Crystal record: GeBiGaS4 (I-4m2)

GeBiGaS4 was built from GeBiSbTe4 (I-4m2; itself made from GeSb2Te4 by substitution) by replacing Sb by Ga, then replacing Te by S.

How was it computed?
PBE: plane-wave DFT (VASP), gave the structure
PET-MAD-S 1.6: machine-learned potential, relaxed for itself

Computing times, on virtual CPUs of a shared server
Method | k-points | One run
PBE (VASP) | 9×9×9 | 3.6 min on 2 CPUs
r2SCAN (VASP) | 9×9×9 | 7.2 min on 2 CPUs
PET-MAD-S 1.6 | n/a | under 1 s on 1 CPU
One run is the wall time to compute the 7-atom cell from scratch, at fixed geometry with those k-points, plus any analysis of its bands, orbitals and charges, which differs between methods.

A machine-learned potential finds that this structure, once disturbed, distorts and gains at least 151 meV per atom. The density of states is a broadened average over interpolated bands, and can be 20% or more from the value at the Fermi level itself. The orbitals' densities at the program's own Fermi level add up to more than the PBE density of states. Two such values in three are over 10% too low, and some by half. The formation energy's elemental references include the S8 molecule.

Where are the atoms?
data_GeBiGaS4
_symmetry_space_group_name_H-M 'I-4m2'
_symmetry_Int_Tables_number 119
_cell_length_a 5.468
_cell_length_b 5.468
_cell_length_c 10.506
_cell_angle_alpha 90
_cell_angle_beta 90
_cell_angle_gamma 90
loop_
_atom_site_label
_atom_site_fract_x
_atom_site_fract_y
_atom_site_fract_z
Ge1 0 0 0
Ga1 0 0 0.5
S1 0 0.5 0.0105
S2 0 0 0.274
Bi1 0.5 0 0.25

What does the calculation predict?
Formation energy (eV/atom): PBE gives −0.196, PET-MAD-S 1.6 gives −0.274
Volume per atom (Å³): PBE gives 22.44, PET-MAD-S 1.6 gives 21.86
Density of states at E_F (states/eV per atom): PBE gives 0.09

It has no band gap in PBE.

What is known of its stability?
At 0 K, PET-MAD-S 1.6 finds it unstable, with imaginary vibration at the zone centre (down to 191i cm⁻¹).